Relaxed structures: La3Y2ScTe6

In La3Y2ScTe6, one Te atom in 18 (next to 3 La, 1 Sc and 2 Y) was replaced by S or I. All runs used one cell of 36 atoms, in which the atoms and the lattice relaxed.

La3Y2ScTe6 (P-1), relaxed in r2SCAN:
{"group": "P-1", "cell": {"a": 4.414, "b": 8.948, "c": 9.976, "alpha": 75.89, "beta": 77.32, "gamma": 89.96}, "sites": [["La", "1a", 0, 0, 0], ["La", "2i", 0.3299, 0.6638, 0.3404], ["Sc", "1c", 0, 0.5, 0], ["Te", "2i", 0.1574, 0.59, 0.6851], ["Te", "2i", 0.1703, 0.0739, 0.6593], ["Te", "2i", 0.4979, 0.2697, 0.004], ["Y", "2i", 0.3335, 0.1673, 0.333]]}

La3Y2ScTe6 (P-1), relaxed in PBEsol:
{"group": "P-1", "cell": {"a": 4.347, "b": 8.812, "c": 9.818, "alpha": 76.01, "beta": 77.33, "gamma": 89.96}, "sites": [["La", "1a", 0, 0, 0], ["La", "2i", 0.3298, 0.6642, 0.3407], ["Sc", "1c", 0, 0.5, 0], ["Te", "2i", 0.1573, 0.5893, 0.6853], ["Te", "2i", 0.1702, 0.0743, 0.6595], ["Te", "2i", 0.4983, 0.27, 0.0034], ["Y", "2i", 0.3336, 0.167, 0.3329]]}

La3Y2ScTe6 (P-1), relaxed in HSE06:
{"group": "P-1", "cell": {"a": 4.363, "b": 8.944, "c": 9.959, "alpha": 74.97, "beta": 77.47, "gamma": 89.96}, "sites": [["La", "1a", 0, 0, 0], ["La", "2i", 0.3291, 0.6627, 0.3424], ["Sc", "1c", 0, 0.5, 0], ["Te", "2i", 0.1562, 0.5903, 0.6872], ["Te", "2i", 0.17, 0.0739, 0.6599], ["Te", "2i", 0.498, 0.271, 0.0041], ["Y", "2i", 0.3326, 0.1659, 0.3349]]}

La3Y2ScTe6 (P-1), relaxed in HSE12s:
{"group": "P-1", "cell": {"a": 4.355, "b": 8.977, "c": 9.976, "alpha": 74.79, "beta": 77.48, "gamma": 89.96}, "sites": [["La", "1a", 0, 0, 0], ["La", "2i", 0.3291, 0.663, 0.3422], ["Sc", "1c", 0, 0.5, 0], ["Te", "2i", 0.1561, 0.5906, 0.6876], ["Te", "2i", 0.1701, 0.0736, 0.6597], ["Te", "2i", 0.4977, 0.2717, 0.0046], ["Y", "2i", 0.3325, 0.1654, 0.3352]]}

S substituting for Te (next to 3 La, 1 Sc and 2 Y) in La3Y2ScTe6 (P-1), 1 in 18, relaxed in r2SCAN:
36
Lattice="-2.1891 -4.3944 8.6162 -7.5056 -2.2058 -8.635 9.6879 -6.59 0.0135" pbc="T T T"
La -7.495 -2.209 -8.602
Y -1.423 -6.584 -7.205
Te 1.525 -6.61 -6.267
La -5.022 -4.19 -5.607
Te -1.801 -4.399 -5.074
Sc 1.567 -8.805 -4.203
Te -5.755 -6.577 -3.552
S 4.027 -8.791 -3.524
La -2.598 -6.618 -2.901
La -2.81 -2.195 -2.95
Te 0.628 -10.983 -2.345
Te 0.643 -6.608 -2.344
Y -6.052 -4.155 -1.69
Y 3.639 -6.849 -1.621
Te -3.159 -8.796 -0.651
Te 6.543 -6.588 -0.636
Te -3.147 -4.399 -0.646
La -0.036 -8.782 0.02
La 0.003 -4.404 0.03
Te -6.525 -6.503 0.547
Te 3.103 -8.87 0.703
Te 3.127 -4.406 0.651
Y 6.085 -8.77 1.429
Y -3.565 -6.628 1.435
Te -0.626 -6.591 2.302
Te -0.653 -2.188 2.346
La 2.535 -6.599 2.911
La 2.468 -11.192 3.078
Te -3.975 -4.4 3.526
Te 5.798 -6.587 3.555
Sc -1.078 -8.727 4.269
Sc -1.07 -4.45 4.269
Te 1.736 -8.817 5.112
La 4.9 -8.773 5.736
Te -1.651 -6.589 6.296
Y 1.392 -6.594 7.183

S substituting for Te (next to 3 La, 1 Sc and 2 Y) in La3Y2ScTe6 (P-1), 1 in 18, relaxed in PBEsol:
36
Lattice="-2.1497 -4.3286 8.4795 -7.387 -2.1734 -8.5026 9.5283 -6.4898 0.0179" pbc="T T T"
La -7.379 -2.176 -8.484
Y -1.413 -6.483 -7.08
Te 1.502 -6.514 -6.169
La -4.926 -4.154 -5.558
Te -1.774 -4.328 -4.986
Sc 1.505 -8.669 -4.124
S 3.97 -8.661 -3.492
Te -5.666 -6.474 -3.506
La -2.558 -6.516 -2.862
La -2.745 -2.163 -2.892
Te 0.602 -10.825 -2.314
Te 0.615 -6.501 -2.304
Y -5.97 -4.092 -1.661
Y 3.561 -6.749 -1.576
Te -3.113 -8.664 -0.646
Te 6.429 -6.482 -0.623
Te -3.108 -4.341 -0.642
La -0.029 -8.662 0.006
La -0.008 -4.324 0.019
Te -6.417 -6.386 0.532
Te 3.069 -4.355 0.63
Te 3.044 -8.744 0.707
Y 5.979 -8.643 1.41
Y -3.503 -6.526 1.42
Te -0.584 -6.495 2.273
Te -0.638 -2.149 2.311
La 2.549 -6.501 2.88
La 2.438 -10.998 3.019
Te 5.773 -6.489 3.524
Te -3.91 -4.338 3.476
Sc -1.075 -8.618 4.211
Sc -1.066 -4.368 4.213
Te 1.703 -8.685 5.037
La 4.821 -8.643 5.641
Te -1.634 -6.49 6.184
Y 1.351 -6.488 7.074

S substituting for Te (next to 3 La, 1 Sc and 2 Y) in La3Y2ScTe6 (P-1), 1 in 18, relaxed in HSE06:
36
Lattice="-2.2078 -4.3624 8.5819 -7.4531 -2.1894 -8.5708 9.653 -6.5402 -0.0154" pbc="T T T"
La 2.218 -8.733 -8.535
Y -1.408 -6.532 -7.175
Te 1.522 -6.558 -6.227
La -4.995 -4.15 -5.567
Te -1.778 -4.369 -5.032
Sc 1.605 -8.742 -4.179
S 4.036 -8.726 -3.529
Te -5.74 -6.528 -3.515
La -2.595 -6.595 -2.875
La -2.812 -2.177 -2.926
Te 0.65 -6.552 -2.357
Te 0.629 -10.907 -2.346
Y -6.023 -4.107 -1.679
Y 3.635 -6.819 -1.633
Te 6.526 -6.531 -0.656
Te -3.144 -8.736 -0.63
Te -3.138 -4.37 -0.635
La -0.045 -8.697 0.029
La -0.001 -4.393 0.054
Te -6.49 -6.437 0.561
Te 3.113 -4.381 0.63
Te 3.084 -8.813 0.693
Y 6.051 -8.694 1.395
Y -3.54 -6.591 1.432
Te -0.625 -6.543 2.299
Te -0.671 -2.174 2.35
La 2.52 -6.551 2.892
La 2.437 -11.118 3.065
Te 5.8 -6.536 3.519
Te -3.968 -4.368 3.521
Sc -1.083 -8.636 4.232
Sc -1.075 -4.436 4.232
Te 1.696 -8.751 5.091
La 4.848 -8.686 5.692
Te -1.664 -6.543 6.276
Y 1.385 -6.541 7.16

I substituting for Te (next to 3 La, 1 Sc and 2 Y) in La3Y2ScTe6 (P-1), 1 in 18, relaxed in r2SCAN:
36
Lattice="-2.2557 -4.4077 8.6788 -7.5072 -2.2091 -8.6386 9.7566 -6.6075 -0.0424" pbc="T T T"
Y -1.355 -6.638 -7.218
Te 1.63 -6.629 -6.319
La -4.888 -4.437 -5.734
Te -1.712 -4.418 -5.13
Sc 0.843 -8.809 -4.42
Sc 1.111 -4.412 -4.31
I 3.938 -8.797 -3.526
Te -5.748 -6.617 -3.531
La -2.518 -6.608 -2.899
La -2.449 -2.21 -2.92
Te 0.69 -10.994 -2.364
Te 0.679 -6.639 -2.344
Y 3.61 -6.474 -1.36
Y -6.142 -4.55 -1.295
Te 6.599 -6.624 -0.693
Te -3.157 -8.821 -0.628
Te -3.159 -4.391 -0.646
La 0.002 -8.836 -0.006
La -0.009 -4.412 -0.028
Te 3.177 -8.799 0.574
Te -6.632 -6.678 0.714
Te 3.151 -4.36 0.672
Y 6.145 -8.81 1.433
Y -3.663 -6.59 1.445
Te -0.681 -6.615 2.331
Te -0.62 -2.186 2.349
La 2.621 -10.971 2.825
La 2.515 -6.63 2.877
Te 5.622 -6.607 3.495
Te -3.986 -4.402 3.561
Sc -1.158 -4.412 4.36
Te 1.764 -8.828 5.1
La 4.988 -8.815 5.73
Te -1.568 -6.612 6.342
Y 1.379 -6.608 7.218
La 7.5 -10.996 8.603

I substituting for Te (next to 3 La, 1 Sc and 2 Y) in La3Y2ScTe6 (P-1), 1 in 18, relaxed in PBEsol:
36
Lattice="-2.2231 -4.3372 8.5411 -7.3869 -2.1788 -8.5011 9.6017 -6.5039 -0.0464" pbc="T T T"
Y -1.326 -6.541 -7.115
Te 1.61 -6.516 -6.226
La -4.823 -4.341 -5.614
Te -1.681 -4.352 -5.046
Sc 0.889 -8.687 -4.374
Sc 1.118 -4.346 -4.249
I 3.835 -8.648 -3.471
Te -5.66 -6.529 -3.488
La -2.477 -2.181 -2.882
La -2.505 -6.494 -2.849
Te 0.665 -10.827 -2.327
Te 0.658 -6.54 -2.317
Y 3.563 -6.383 -1.344
Y -6.022 -4.461 -1.317
Te 6.501 -6.525 -0.686
Te -3.107 -8.684 -0.628
Te -3.095 -4.32 -0.625
La 0 -8.69 -0.001
La 0.001 -4.348 -0.019
Te 3.125 -8.679 0.576
Te -6.526 -6.569 0.687
Te 3.103 -4.28 0.677
Y 6.055 -8.665 1.409
Y -3.6 -6.493 1.416
Te -0.669 -6.512 2.298
Te -0.601 -2.165 2.303
La 2.57 -10.827 2.803
La 2.473 -6.529 2.826
Te 5.547 -6.499 3.455
Te -3.918 -4.337 3.513
Sc -1.114 -4.332 4.276
Te 1.733 -8.692 5.009
La 4.884 -8.683 5.642
Te -1.582 -6.504 6.231
Y 1.347 -6.515 7.089
La 7.373 -10.826 8.48

I substituting for Te (next to 3 La, 1 Sc and 2 Y) in La3Y2ScTe6 (P-1), 1 in 18, relaxed in HSE06:
36
Lattice="-2.3372 -4.3527 8.6733 -7.4217 -2.1799 -8.5396 9.7547 -6.5266 -0.1353" pbc="T T T"
Y -1.294 -6.558 -7.191
Te 1.693 -6.548 -6.302
La -4.803 -4.375 -5.647
Te -1.638 -4.363 -5.102
Sc 0.856 -8.704 -4.436
Sc 1.144 -4.349 -4.298
I 3.944 -8.683 -3.543
Te -5.723 -6.539 -3.468
La -2.48 -6.519 -2.858
La -2.409 -2.186 -2.883
Te 0.736 -10.847 -2.382
Te 0.72 -6.568 -2.363
Y 3.629 -6.377 -1.363
Y -6.112 -4.511 -1.215
Te 6.597 -6.546 -0.756
Te -3.149 -8.711 -0.592
Te -3.155 -4.33 -0.608
La -0.014 -4.359 -0.056
La -0.004 -8.729 -0.015
Te 3.167 -8.695 0.531
Te 3.133 -4.295 0.655
Te -6.653 -6.602 0.784
Y 6.117 -8.696 1.37
Y -3.693 -6.508 1.461
Te -0.709 -6.529 2.337
Te -0.636 -2.161 2.354
La 2.615 -10.829 2.796
La 2.497 -6.562 2.84
Te 5.576 -6.521 3.428
Te -4.001 -4.348 3.586
Sc -1.211 -4.36 4.367
Te 1.704 -8.722 5.073
La 4.943 -8.705 5.668
Te -1.608 -6.528 6.327
Y 1.326 -6.524 7.197
La 7.406 -10.854 8.478

I substituting for Te (next to 3 La, 1 Sc and 2 Y) in La3Y2ScTe6 (P-1), 1 in 18, relaxed in HSE12s:
36
Lattice="-2.3564 -4.3499 8.6882 -7.4182 -2.1797 -8.5375 9.7697 -6.5224 -0.1531" pbc="T T T"
Y -1.285 -6.55 -7.203
Te 1.7 -6.547 -6.308
La -4.804 -4.371 -5.646
Te -1.628 -4.36 -5.106
Sc 0.876 -8.7 -4.441
Sc 1.163 -4.35 -4.318
I 3.947 -8.678 -3.555
Te -5.731 -6.535 -3.46
La -2.486 -6.513 -2.857
La -2.42 -2.185 -2.88
Te 0.74 -10.844 -2.39
Te 0.727 -6.56 -2.371
Y 3.643 -6.38 -1.373
Y -6.117 -4.501 -1.212
Te 6.607 -6.541 -0.763
Te -3.155 -8.705 -0.587
Te -3.162 -4.329 -0.599
La -0.004 -8.725 -0.01
La -0.016 -4.356 -0.048
Te 3.172 -8.691 0.527
Te 3.14 -4.294 0.645
Te -6.657 -6.595 0.79
Y 6.123 -8.693 1.355
Y -3.698 -6.507 1.469
Te -0.719 -6.525 2.348
Te -0.648 -2.157 2.364
La 2.609 -10.825 2.798
La 2.494 -6.556 2.839
Te 5.588 -6.517 3.421
Te -4.007 -4.346 3.597
Sc -1.208 -4.354 4.365
Te 1.691 -8.718 5.078
La 4.933 -8.703 5.668
Te -1.622 -6.525 6.328
Y 1.318 -6.521 7.202
La 7.402 -10.847 8.481
